Relaxed structures: KNa2AuO2

In KNa2AuO2, every O atom was replaced by S or Se. Each began in the structure of KNa2AuO2, and the atoms and the lattice relaxed within its symmetry.

KNa2AuO2 (Pnnm), relaxed in PBEsol (our DFT code):
{"group": "Pnnm", "cell": {"a": 5.45, "b": 10.113, "c": 3.899}, "sites": [["Au", "2c", 0, 0.5, 0], ["K", "2a", 0, 0, 0], ["Na", "4g", 0.087, 0.7298, 0.5], ["O", "4g", 0.2486, 0.6456, 0]]}

KNa2AuO2 (Pnnm), relaxed in N12 (VASP):
{"group": "Pnnm", "cell": {"a": 5.46, "b": 10.156, "c": 3.899}, "sites": [["Au", "2c", 0, 0.5, 0], ["K", "2a", 0, 0, 0], ["Na", "4g", 0.0834, 0.7291, 0.5], ["O", "4g", 0.2456, 0.6466, 0]]}

KNa2AuO2 (Pnnm), relaxed in LDA (VASP):
{"group": "Pnnm", "cell": {"a": 5.357, "b": 9.85, "c": 3.824}, "sites": [["Au", "2c", 0, 0.5, 0], ["K", "2a", 0, 0, 0], ["Na", "4g", 0.099, 0.7337, 0.5], ["O", "4g", 0.245, 0.1466, 0.5]]}

KNa2AuO2 (Pnnm), relaxed in r2SCAN (our DFT code):
{"group": "Pnnm", "cell": {"a": 5.475, "b": 10.009, "c": 3.914}, "sites": [["Au", "2c", 0, 0.5, 0], ["K", "2a", 0, 0, 0], ["Na", "4g", 0.0898, 0.7305, 0.5], ["O", "4g", 0.249, 0.6477, 0]]}

KNa2AuO2 (Pnnm), relaxed in r2SCAN50+SOC (our DFT code):
{"group": "Pnnm", "cell": {"a": 5.408, "b": 9.942, "c": 3.868}, "sites": [["Au", "2c", 0, 0.5, 0], ["K", "2a", 0, 0, 0], ["Na", "4g", 0.0905, 0.7321, 0.5], ["O", "4g", 0.2462, 0.6471, 0]]}

KNa2AuO2 (Pnnm), relaxed in HSE06 (our DFT code):
{"group": "Pnnm", "cell": {"a": 5.48, "b": 10.18, "c": 3.92}, "sites": [["Au", "2c", 0, 0.5, 0], ["K", "2a", 0, 0, 0], ["Na", "4g", 0.0831, 0.7294, 0.5], ["O", "4g", 0.2437, 0.6466, 0]]}

KNa2AuO2 (Pnnm), relaxed in WC (SIESTA):
{"group": "Pnnm", "cell": {"a": 5.487, "b": 10.065, "c": 3.883}, "sites": [["Au", "2c", 0, 0.5, 0], ["K", "2a", 0, 0, 0], ["Na", "4g", 0.0963, 0.7319, 0.5], ["O", "4g", 0.245, 0.1451, 0.5]]}

KNa2AuS2 (Pnnm), relaxed in N12 (VASP):
{"group": "Pnnm", "cell": {"a": 6.747, "b": 10.806, "c": 4.58}, "sites": [["Au", "2c", 0, 0.5, 0], ["K", "2a", 0, 0, 0], ["Na", "4g", 0.0656, 0.7088, 0.5], ["S", "4g", 0.249, 0.6436, 0]]}

KNa2AuS2 (Pnnm), relaxed in HSE06 (our DFT code):
{"group": "Pnnm", "cell": {"a": 6.805, "b": 10.87, "c": 4.629}, "sites": [["Au", "2c", 0, 0.5, 0], ["K", "2a", 0, 0, 0], ["Na", "4g", 0.0691, 0.7119, 0.5], ["S", "4g", 0.2475, 0.6447, 0]]}

KNa2AuSe2 (Pnnm), relaxed in N12 (VASP):
{"group": "Pnnm", "cell": {"a": 7.681, "b": 8.044, "c": 5.248}, "sites": [["Au", "2c", 0, 0.5, 0], ["K", "2a", 0, 0, 0], ["Na", "4g", 0.1472, 0.7688, 0.5], ["Se", "4g", 0.2317, 0.1571, 0.5]]}

KNa2AuSe2 (Pnnm), relaxed in LDA (VASP):
{"group": "Pnnm", "cell": {"a": 7.495, "b": 7.654, "c": 5.171}, "sites": [["Au", "2d", 0, 0.5, 0.5], ["K", "2a", 0, 0, 0], ["Na", "4g", 0.2386, 0.8559, 0.5], ["Se", "4g", 0.1592, 0.2269, 0.5]]}

KNa2AuSe2 (Pnnm), relaxed in r2SCAN (our DFT code):
{"group": "Pnnm", "cell": {"a": 7.733, "b": 7.917, "c": 5.262}, "sites": [["Au", "2c", 0, 0.5, 0], ["K", "2a", 0, 0, 0], ["Na", "4g", 0.1462, 0.7686, 0.5], ["Se", "4g", 0.2303, 0.1575, 0.5]]}

KNa2AuSe2 (Pnnm), relaxed in r2SCAN50+SOC (our DFT code):
{"group": "Pnnm", "cell": {"a": 7.618, "b": 8.065, "c": 5.216}, "sites": [["Au", "2c", 0, 0.5, 0], ["K", "2a", 0, 0, 0], ["Na", "4g", 0.1471, 0.7733, 0.5], ["Se", "4g", 0.2326, 0.1574, 0.5]]}

KNa2AuSe2 (Pnnm), relaxed in HSE06 (our DFT code):
{"group": "Pnnm", "cell": {"a": 7.667, "b": 8.216, "c": 5.255}, "sites": [["Au", "2c", 0, 0.5, 0], ["K", "2a", 0, 0, 0], ["Na", "4g", 0.1496, 0.7744, 0.5], ["Se", "4g", 0.2326, 0.158, 0.5]]}

KNa2AuSe2 (Pnnm), relaxed in WC (SIESTA) (doubtful: it relaxed to a cell whose proportions differ from the given one's by over 8%):
{"group": "Pnnm", "cell": {"a": 7.323, "b": 7.915, "c": 5.28}, "sites": [["Au", "2d", 0, 0.5, 0.5], ["K", "2a", 0, 0, 0], ["Na", "4g", 0.2498, 0.3586, 0], ["Se", "4g", 0.1587, 0.2247, 0.5]]}
